In3Ga2Te5 (C2/m)

The starting structure is that of InTe (Fm-3m), with 2/5 of the In replaced by Ga in one ordered arrangement.

Our DFT code relaxed the cell in r2SCAN, with our DFT code's soft PAW datasets, plane waves to 500 eV, Gaussian smearing of 0.1 eV. A copy was also relaxed with PBEsol (our DFT code) and the machine-learned potential MACE-MPA-0.

Computing times, on virtual CPUs of a shared Intel Xeon server
Method | k-points | One run
r2SCAN (our DFT code) | 9×9×2 | 1.8 min on 6 CPUs
r2SCAN (VASP) | 9×9×2 | not given
PBEsol (our DFT code) | 9×9×2 | 3.1 min on 2 CPUs
r2SCAN-L (VASP) | 9×9×2 | not given
HSE06 (our DFT code) | 9×9×2 | 4.4 min on 8 CPUs
MACE-MPA-0 | n/a | under 1 s on 1 CPU
One run is the wall time to compute the 10-atom cell from scratch, at fixed geometry with those k-points, plus any analysis of its bands, orbitals and charges, which differs between methods.

The relaxed crystal lies within 0.1 Å of the higher symmetry R-3m. In a test of crystals so near a higher symmetry, about one in twenty had stopped over 1 meV per atom short of its minimum. The density of states is a broadened average over interpolated bands, and can be 20% or more from the value at the Fermi level itself.

data_In3Ga2Te5
_symmetry_space_group_name_H-M 'C2/m'
_symmetry_Int_Tables_number 12
_cell_length_a 7.469
_cell_length_b 4.314
_cell_length_c 17.801
_cell_angle_alpha 90
_cell_angle_beta 98.12
_cell_angle_gamma 90
loop_
_atom_site_label
_atom_site_fract_x
_atom_site_fract_y
_atom_site_fract_z
Ga1 0.1011 0 0.303
In1 0.7018 0 0.1054
In2 0 0.5 0.5
Te1 0 0 0
Te2 0.4016 0 0.2038
Te3 0.2007 0 0.602

Formation energy (eV/atom): r2SCAN gives −0.317, PBEsol gives −0.255, MACE-MPA-0 gives −0.295
Volume per atom (Å³): r2SCAN gives 28.39, PBEsol gives 27.33, MACE-MPA-0 gives 28.96
Bulk modulus (GPa): PBEsol gives 49, MACE-MPA-0 gives 39
Density of states at E_F (states/eV per atom): r2SCAN gives 0.37, PBEsol gives 0.41
Highest phonon at Γ (cm⁻¹): PBEsol gives 132, MACE-MPA-0 gives 109

It has no band gap in r2SCAN. It has none in HSE06 either.

At 0 K, PBEsol finds no imaginary vibration at the zone centre.